Relaxed structures: Ga3AlAs4

Biaxial strain was applied to Ga3AlAs4 in the (0001) plane. Positive strain is tensile. The atoms and the rest of the lattice relaxed, so that the only stress is the imposed one.

Ga3AlAs4 (P3m1), relaxed in PBEsol (GPAW):
{"group": "P3m1", "cell": {"a": 4.011, "c": 26.407}, "sites": [["Al", "1b", "1/3", "2/3", 0.75], ["Al", "1c", "2/3", "1/3", 0.8748], ["As", "1b", "1/3", "2/3", 0.0936], ["As", "1b", "1/3", "2/3", 0.3437], ["As", "1b", "1/3", "2/3", 0.5938], ["As", "1b", "1/3", "2/3", 0.8435], ["As", "1c", "2/3", "1/3", 0.2186], ["As", "1c", "2/3", "1/3", 0.4688], ["As", "1c", "2/3", "1/3", 0.719], ["As", "1c", "2/3", "1/3", 0.9682], ["Ga", "1b", "1/3", "2/3", 0], ["Ga", "1b", "1/3", "2/3", 0.2501], ["Ga", "1b", "1/3", "2/3", 0.5003], ["Ga", "1c", "2/3", "1/3", 0.125], ["Ga", "1c", "2/3", "1/3", 0.3752], ["Ga", "1c", "2/3", "1/3", 0.6254]]}

Ga3AlAs4 (P3m1), +0.5% biaxial strain in the (0001) plane, relaxed in PBEsol (GPAW):
{"group": "P3m1", "cell": {"a": 4.031, "c": 26.35}, "sites": [["Al", "1b", "1/3", "2/3", 0.7499], ["Al", "1c", "2/3", "1/3", 0.8746], ["As", "1b", "1/3", "2/3", 0.0937], ["As", "1b", "1/3", "2/3", 0.3438], ["As", "1b", "1/3", "2/3", 0.594], ["As", "1b", "1/3", "2/3", 0.8437], ["As", "1c", "2/3", "1/3", 0.2187], ["As", "1c", "2/3", "1/3", 0.4689], ["As", "1c", "2/3", "1/3", 0.7192], ["As", "1c", "2/3", "1/3", 0.9683], ["Ga", "1b", "1/3", "2/3", 0.25], ["Ga", "1b", "1/3", "2/3", 0.5001], ["Ga", "1b", "1/3", "2/3", 0.9999], ["Ga", "1c", "2/3", "1/3", 0.1249], ["Ga", "1c", "2/3", "1/3", 0.375], ["Ga", "1c", "2/3", "1/3", 0.6253]]}

Ga3AlAs4 (P3m1), +1% biaxial strain in the (0001) plane, relaxed in PBEsol (GPAW):
{"group": "P3m1", "cell": {"a": 4.051, "c": 26.294}, "sites": [["Al", "1b", "1/3", "2/3", 0.7498], ["Al", "1c", "2/3", "1/3", 0.8744], ["As", "1b", "1/3", "2/3", 0.0938], ["As", "1b", "1/3", "2/3", 0.3439], ["As", "1b", "1/3", "2/3", 0.5941], ["As", "1b", "1/3", "2/3", 0.8438], ["As", "1c", "2/3", "1/3", 0.2188], ["As", "1c", "2/3", "1/3", 0.469], ["As", "1c", "2/3", "1/3", 0.7194], ["As", "1c", "2/3", "1/3", 0.9684], ["Ga", "1b", "1/3", "2/3", 0.2498], ["Ga", "1b", "1/3", "2/3", 0.5], ["Ga", "1b", "1/3", "2/3", 0.9997], ["Ga", "1c", "2/3", "1/3", 0.1247], ["Ga", "1c", "2/3", "1/3", 0.3749], ["Ga", "1c", "2/3", "1/3", 0.6252]]}

Ga3AlAs4 (P3m1), +1.5% biaxial strain in the (0001) plane, relaxed in PBEsol (GPAW):
{"group": "P3m1", "cell": {"a": 4.072, "c": 26.24}, "sites": [["Al", "1b", "1/3", "2/3", 0.7497], ["Al", "1c", "2/3", "1/3", 0.8743], ["As", "1b", "1/3", "2/3", 0.0939], ["As", "1b", "1/3", "2/3", 0.3441], ["As", "1b", "1/3", "2/3", 0.5943], ["As", "1b", "1/3", "2/3", 0.8439], ["As", "1c", "2/3", "1/3", 0.2189], ["As", "1c", "2/3", "1/3", 0.4692], ["As", "1c", "2/3", "1/3", 0.7195], ["As", "1c", "2/3", "1/3", 0.9685], ["Ga", "1b", "1/3", "2/3", 0.2497], ["Ga", "1b", "1/3", "2/3", 0.4999], ["Ga", "1b", "1/3", "2/3", 0.9996], ["Ga", "1c", "2/3", "1/3", 0.1246], ["Ga", "1c", "2/3", "1/3", 0.3748], ["Ga", "1c", "2/3", "1/3", 0.6251]]}

Ga3AlAs4 (P3m1), +1.5% biaxial strain in the (0001) plane, other dimensions held, relaxed in PBEsol (GPAW):
{"group": "P3m1", "cell": {"a": 4.072, "c": 26.407}, "sites": [["Al", "1b", "1/3", "2/3", 0.7498], ["Al", "1c", "2/3", "1/3", 0.8744], ["As", "1b", "1/3", "2/3", 0.0938], ["As", "1b", "1/3", "2/3", 0.3439], ["As", "1b", "1/3", "2/3", 0.5942], ["As", "1b", "1/3", "2/3", 0.8438], ["As", "1c", "2/3", "1/3", 0.2188], ["As", "1c", "2/3", "1/3", 0.4691], ["As", "1c", "2/3", "1/3", 0.7194], ["As", "1c", "2/3", "1/3", 0.9684], ["Ga", "1b", "1/3", "2/3", 0.2498], ["Ga", "1b", "1/3", "2/3", 0.5], ["Ga", "1b", "1/3", "2/3", 0.9997], ["Ga", "1c", "2/3", "1/3", 0.1247], ["Ga", "1c", "2/3", "1/3", 0.3749], ["Ga", "1c", "2/3", "1/3", 0.6252]]}
